Tetragonal TiTaNbNi9 from first principles

TiTaNbNi9 was derived from TiTaNbCo9 (P4mm; itself made from TaCo3 by substitution) by replacing Co by Ni.

How was it computed?
We optimised the atoms and lattice with plane-wave PBE in VASP, keeping the symmetry. For comparison we relaxed it with the machine-learned potential MACE-MPA-0 and r2SCAN (VASP).

Computing times, on virtual CPUs of a shared server
Method | k-points | One run
PBE (VASP) | 9×9×3 | 3 min on 2 CPUs
r2SCAN (VASP) | 9×9×3 | 2.4 min on 8 CPUs
MACE-MPA-0 | n/a | under 1 s on 1 CPU
One run is the wall time to compute the 12-atom cell from scratch, at fixed geometry with those k-points, plus any analysis of its bands, orbitals and charges, which differs between methods.

The density of states is a broadened average over interpolated bands, and can be 20% or more from the value at the Fermi level itself. The orbitals' densities at the program's own Fermi level add up to more than the PBE density of states. Two such values in three are over 10% too low, and some by half. The properties listed below are for a state with no moment on Ni. A review of the runs doubts the density of states from PBE (VASP) and r2SCAN (VASP), as the average over energy may be centred away from the program's own Fermi level.

Where are the atoms?
The crystal is tetragonal (P4mm). Its primitive cell in POSCAR format:
TiTaNbNi9
1.0
-3.6604 0 0
0 -3.6604 0
0 0 10.9792
Ti Ni Nb Ta
1 9 1 1
Direct
0 0 0.3328
0 0.5 0.1706
0.5 0.5 0.0019
0.5 0 0.1706
0 0.5 0.4971
0.5 0.5 0.3338
0.5 0 0.4971
0 0.5 0.8322
0.5 0.5 0.6646
0.5 0 0.8322
0 0 0.0032
0 0 0.6638

What does the calculation predict?
Method | Formation energy (eV/atom) | Volume per atom (Å³) | Bulk modulus (GPa) | Density of states within 0.4 eV of E_F (states/eV per atom)
PBE | −0.273 | 12.26 | n/a | 0.94
MACE-MPA-0 | −0.267 | 12.27 | 192 | n/a
r2SCAN | n/a | 11.91 | n/a | 0.90

It has no band gap in PBE.

What is known of its stability?
At 0 K, MACE-MPA-0 finds no imaginary vibration in a supercell of 48 atoms.